Relaxed structures: NaCl

In NaCl, a fraction x of the Cl atoms was replaced by H. Every composition used one cell of 8 atoms with 4 of these sites, and the atoms and the lattice relaxed.

Na4HCl3 (Pm-3m), unstable to distortion according to a learned potential, relaxed in PBE (Quantum ESPRESSO):
{"group": "Pm-3m", "cell": {"a": 5.594}, "sites": [["Cl", "3d", 0, 0, 0.5], ["H", "1b", 0.5, 0.5, 0.5], ["Na", "1a", 0, 0, 0], ["Na", "3c", 0, 0.5, 0.5]]}

Na2HCl (P4/mmm), relaxed in PBE (Quantum ESPRESSO):
{"group": "P4/mmm", "cell": {"a": 3.852, "c": 5.432}, "sites": [["Cl", "1c", 0.5, 0.5, 0], ["H", "1b", 0, 0, 0.5], ["Na", "1a", 0, 0, 0], ["Na", "1d", 0.5, 0.5, 0.5]]}

Na4H3Cl (Pm-3m), relaxed in PBEsol (VASP):
{"group": "Pm-3m", "cell": {"a": 5.161}, "sites": [["Cl", "1a", 0, 0, 0], ["H", "3c", 0, 0.5, 0.5], ["Na", "1b", 0.5, 0.5, 0.5], ["Na", "3d", 0, 0, 0.5]]}

Na4H3Cl (Pm-3m), relaxed in PBE (Quantum ESPRESSO):
{"group": "Pm-3m", "cell": {"a": 5.225}, "sites": [["Cl", "1a", 0, 0, 0], ["H", "3c", 0, 0.5, 0.5], ["Na", "1b", 0.5, 0.5, 0.5], ["Na", "3d", 0, 0, 0.5]]}

Na4H3Cl (Pm-3m), relaxed in LDA (SIESTA):
{"group": "Pm-3m", "cell": {"a": 5.069}, "sites": [["Cl", "1a", 0, 0, 0], ["H", "3c", 0, 0.5, 0.5], ["Na", "1b", 0.5, 0.5, 0.5], ["Na", "3d", 0, 0, 0.5]]}
